Ta2Ru2VN5 (P-6m2)

This crystal was built from Ta2Nb2VN5 (P-6m2; itself made from NbN by substitution) by replacing Nb by Ru.

r2SCAN: meta-GGA DFT (our DFT code), gave the structure
HSE06: hybrid DFT (our DFT code), at the r2SCAN geometry
PBEsol: plane-wave DFT (our DFT code), relaxed for itself
PET-OMat-S: machine-learned potential, relaxed for itself

Computing times, on virtual CPUs of a shared AMD EPYC server
Method | k-points | One run
r2SCAN (our DFT code) | 13×13×3 | 66 s on 1 CPU
PBEsol (our DFT code) | 13×13×3 | 38 s on 1 CPU
SCAN (VASP) | 13×13×3 | not given
HSE06 (our DFT code) | 12×12×3 | 51 s on 6 CPUs
HISS (our DFT code) | 12×12×3 | 54 s on 6 CPUs
PET-OMat-S | n/a | under 1 s on 1 CPU
PBEsol+DMFT (w2dynamics) | 18×18×4 | not given
One run is the wall time to compute the 10-atom cell from scratch, at fixed geometry with those k-points, plus any analysis of its bands, orbitals and charges, which differs between methods. DMFT's k-points and times are for primitive cells, which can have fewer atoms, and one run covers its bands and all the iterations of its loop.

A machine-learned potential finds that this structure, once disturbed, distorts and gains at least 123 meV per atom. HSE06 tends to make a metal's bands too wide and its moments too large, so a GGA is often nearer to measurement. The density of states is a broadened average over interpolated bands, and can be 20% or more from the value at the Fermi level itself.

Property | Method and value
Formation energy (eV/atom) | r2SCAN gives −0.423, PBEsol gives −0.464, PET-OMat-S gives −0.383
Volume per atom (Å³) | r2SCAN gives 10.20, PBEsol gives 10.00, PET-OMat-S gives 10.31
Density of states at E_F (states/eV per atom) | r2SCAN gives 0.62, HSE06 gives 0.51, PBEsol gives 0.63
Highest phonon at Γ (cm⁻¹) | PBEsol gives 649, PET-OMat-S gives 641

It has no band gap in r2SCAN, and the states at the Fermi level are mainly Ru d. It has none in HSE06 or HISS either. Dynamical mean-field theory (PBEsol+DMFT in w2dynamics; U = 4.8 eV and J = 0.62 eV on Ru d; U = 5.8 eV and J = 0.64 eV on V d; a static U of 6 eV on N p) describes the paramagnet at 600 K. Such results depend on U and J, and some true Mott insulators stay metals. The paramagnet is a Fermi liquid. It has a mass enhancement of 1.2 and no large unscreened d moment.

At 0 K, PBEsol finds it unstable, with imaginary vibration at the zone centre (down to 152i cm⁻¹).

The crystal is hexagonal (P-6m2). Its primitive cell in POSCAR format:
Ta2Ru2VN5
1.0
2.905 0 0
-1.4525 2.5158 0
0 0 13.952
N V Ru Ta
5 1 2 2
Direct
0.3333 0.6667 0.908
0.3333 0.6667 0.092
0.3333 0.6667 0.2867
0.3333 0.6667 0.5
0.3333 0.6667 0.7133
0.6667 0.3333 0
0.6667 0.3333 0.4081
0.6667 0.3333 0.5919
0.6667 0.3333 0.1979
0.6667 0.3333 0.8021